Relaxed structures: Sc2AlN3

A uniaxial stress strained Sc2AlN3 along [0001]. Positive strain is tensile. Indices refer to the conventional cell of the ordered crystal (P-3m1). On the cubic axes of the simpler crystal in which Sc and Al aren't told apart, [0001] is of the type <111>. The atoms and the rest of the lattice relaxed, so that the only stress is the imposed one.

Sc2AlN3 (P-3m1), -1.2% uniaxial strain along [0001], relaxed in PBE (VASP):
{"group": "P-3m1", "cell": {"a": 3.112, "c": 7.463}, "sites": [["Al", "1a", 0, 0, 0], ["N", "1b", 0, 0, 0.5], ["N", "2d", "1/3", "2/3", 0.85], ["Sc", "2d", "1/3", "2/3", 0.3247]]}

Sc2AlN3 (P-3m1), +1.2% uniaxial strain along [0001], relaxed in PBE (VASP):
{"group": "P-3m1", "cell": {"a": 3.1, "c": 7.644}, "sites": [["Al", "1a", 0, 0, 0], ["N", "1b", 0, 0, 0.5], ["N", "2d", "1/3", "2/3", 0.85], ["Sc", "2d", "1/3", "2/3", 0.3249]]}

Sc2AlN3 (P-3m1), +2.4% uniaxial strain along [0001], relaxed in PBE (VASP):
{"group": "P-3m1", "cell": {"a": 3.095, "c": 7.735}, "sites": [["Al", "1a", 0, 0, 0], ["N", "1b", 0, 0, 0.5], ["N", "2d", "1/3", "2/3", 0.85], ["Sc", "2d", "1/3", "2/3", 0.325]]}

Sc2AlN3 (P-3m1), +2.4% uniaxial strain along [0001], other dimensions held, relaxed in PBE (VASP):
{"group": "P-3m1", "cell": {"a": 3.105, "c": 7.735}, "sites": [["Al", "1a", 0, 0, 0], ["N", "1b", 0, 0, 0.5], ["N", "2d", "1/3", "2/3", 0.8499], ["Sc", "2d", "1/3", "2/3", 0.325]]}
